Relaxed structures: Sn3Ge3SeS3Te2

The S and Se atoms of Sn3Ge3SeS3Te2 were arranged in different patterns on the sites that they share. All patterns used one cell of 24 atoms with 8 of these sites, and the atoms and the lattice relaxed.

Sn3Ge3SeS3Te2 (P1), relaxed in PBEsol (GPAW):
24
Lattice="-0.0036 8.1291 0.008 1.7653 -0.0087 -8.0153 -8.9133 -2.0284 -0.1245" pbc="T T T"
Te -4.331 2.036 -7.314
Te -4.333 6.101 -7.31
Sn -1.37 2.021 -6.951
Sn -1.372 6.086 -6.947
S -7.431 -0.004 -6.009
S -7.432 4.06 -6.005
Ge -4.959 -0.013 -5.443
Ge -4.961 4.052 -5.439
Te -2.016 0.012 -4.58
Te -2.018 4.076 -4.576
Sn -7.963 2.014 -4.205
Sn -7.965 6.078 -4.201
Se -5.098 2.046 -3.242
Se -5.1 6.111 -3.238
Ge -2.55 2.023 -2.659
Ge -2.552 6.088 -2.655
S -8.262 0.002 -2.014
S -8.264 4.066 -2.01
Ge -5.714 -0.006 -1.555
Ge -5.716 4.059 -1.551
S -2.902 0.022 -0.759
S -2.904 4.087 -0.755
Sn -0.098 -0.013 -0.199
Sn -0.1 4.052 -0.195

Sn3Ge3SeS3Te2 (P1), P1 order with 38% unlike pairs, relaxed in PBEsol (GPAW):
24
Lattice="-0.0024 8.1174 -0.0016 1.8563 0.0012 -7.9815 -8.9417 -2.0266 -0.0282" pbc="T T T"
Te -4.301 2.019 -7.287
Te -4.356 6.092 -7.29
Sn -1.238 2.035 -6.876
Sn -1.302 6.09 -6.88
Se -7.48 4.047 -5.826
S -7.41 0.004 -5.737
Ge -4.768 0.007 -5.335
Ge -4.731 4.059 -5.34
Te -1.948 0.009 -4.597
Te -1.937 4.052 -4.604
Sn -7.803 -1.958 -3.919
Sn -7.787 1.972 -3.911
S -5.071 2.033 -3.215
S -5.072 6.076 -3.221
Ge -2.346 2.031 -2.627
Ge -2.405 6.099 -2.643
S 0.155 2.023 -1.894
Se 0.226 6.091 -1.857
Ge -5.411 0.009 -1.646
Ge -5.428 4.071 -1.649
S -3.107 -0.016 -0.873
S -3.092 4.068 -0.848
Sn -0.158 0.077 -0.039
Sn -0.137 3.996 -0.039
